Relaxed structures: AuSbTe2

Films of AuSbTe2 with (11-20) faces were cut to different thicknesses. Each has the bulk's composition, and bare surfaces. The in-plane lattice was held at the bulk's, and all atoms relaxed.

AuSbTe2 (R3m), relaxed in PBE (GPAW):
{"group": "R3m", "cell": {"a": 4.232, "c": 21.501}, "sites": [["Au", "3a", 0, 0, 0.3757], ["Sb", "3a", 0, 0, 0.6359], ["Te", "3a", 0, 0, 0.1077], ["Te", "3a", 0, 0, 0.8807]]}

The (11-20) surface of AuSbTe2 (R3m), 6.2 Å film, relaxed in PBE (GPAW):
12
Lattice="7.5687 -0.0339 0 -2.3367 6.9501 0 0 0 17.1451" pbc="T T F"
Te 3.881 2.535 6.442
Te 0.827 4.24 6.377
Sb 6.722 0.894 6.748
Au -1.065 6.121 6.7
Te 2.522 1.006 8.573
Au 0.098 2.696 8.573
Sb 5.161 4.15 8.573
Te 2.883 6.068 8.573
Sb 6.722 0.894 10.397
Au -1.065 6.121 10.446
Te 3.881 2.535 10.703
Te 0.827 4.24 10.768

The (11-20) surface of AuSbTe2 (R3m), 8.3 Å film, relaxed in PBE (GPAW):
16
Lattice="7.5687 -0.0339 0 -2.3367 6.9501 0 0 0 19.2177" pbc="T T F"
Te 0.617 3.663 5.337
Te 4.029 2.841 6.214
Sb 6.547 1.456 6.317
Au -0.139 5.605 6.92
Sb 5.073 4.29 8.445
Au -0.004 2.764 8.473
Te 2.753 6.344 8.498
Te 2.053 0.703 8.598
Te 0.885 4.178 10.619
Te 3.921 2.869 10.72
Au -1.173 6.239 10.744
Sb 6.241 0.815 10.772
Au 1.03 2.13 12.298
Sb 5.378 4.931 12.901
Te 2.861 6.316 13.004
Te 1.785 0.188 13.88
